Relaxed structures: ScAgSn

In ScAgSn, a fraction x of the Ag atoms was replaced by Cd. Every composition used one cell of 9 atoms with 3 of these sites, and the atoms and the lattice relaxed.

ScAgSn (P-62m), relaxed in PBEsol (VASP):
{"group": "P-62m", "cell": {"a": 7.067, "c": 4.3}, "sites": [["Ag", "3g", 0, 0.2465, 0.5], ["Sc", "3f", 0, 0.5665, 0], ["Sn", "1a", 0, 0, 0], ["Sn", "2d", "1/3", "2/3", 0.5]]}

ScCdSn (P-62m), relaxed in PBEsol (VASP):
{"group": "P-62m", "cell": {"a": 7.49, "c": 4.158}, "sites": [["Cd", "3g", 0, 0.2623, 0.5], ["Sc", "3f", 0, 0.6028, 0], ["Sn", "1a", 0, 0, 0], ["Sn", "2d", "1/3", "2/3", 0.5]]}
